Relaxed structures: Au3CuSn4

In Au3CuSn4, every Sn atom was replaced by Si, In or Bi. Each began in the structure of Au3CuSn4, and the atoms and the lattice relaxed within its symmetry.

Au3CuBi4 (P2/m), held on the lattice of Au3CuSn4, relaxed in PBEsol (GPAW):
{"group": "P2/m", "cell": {"a": 5.44, "b": 4.308, "c": 7.354, "beta": 90.51}, "sites": [["Au", "1a", 0, 0, 0], ["Au", "1f", 0, 0.5, 0.5], ["Au", "1h", 0.5, 0.5, 0.5], ["Bi", "2m", 0.2574, 0, 0.6741], ["Bi", "2n", 0.2681, 0.5, 0.154], ["Cu", "1d", 0.5, 0, 0]]}
